Relaxed structures: TaNbN2

In TaNbN2, every Nb atom was replaced by Ti, V or Mo. Each began in the structure of TaNbN2, and the atoms and the lattice relaxed within its symmetry.

TaVN2 (P-6m2), relaxed in PBE (Quantum ESPRESSO):
{"group": "P-6m2", "cell": {"a": 2.866, "c": 5.54}, "sites": [["N", "2i", "2/3", "1/3", 0.2361], ["Ta", "1b", 0, 0, 0.5], ["V", "1a", 0, 0, 0]]}

TaMoN2 (P-6m2), relaxed in PBE (Quantum ESPRESSO):
{"group": "P-6m2", "cell": {"a": 2.917, "c": 5.734}, "sites": [["Mo", "1a", 0, 0, 0], ["N", "2i", "2/3", "1/3", 0.2497], ["Ta", "1b", 0, 0, 0.5]]}

TaMoN2 (P-6m2), held on the lattice of TaNbN2, relaxed in PBE (Quantum ESPRESSO):
{"group": "P-6m2", "cell": {"a": 2.955, "c": 5.781}, "sites": [["Mo", "1a", 0, 0, 0], ["N", "2i", "2/3", "1/3", 0.2505], ["Ta", "1b", 0, 0, 0.5]]}
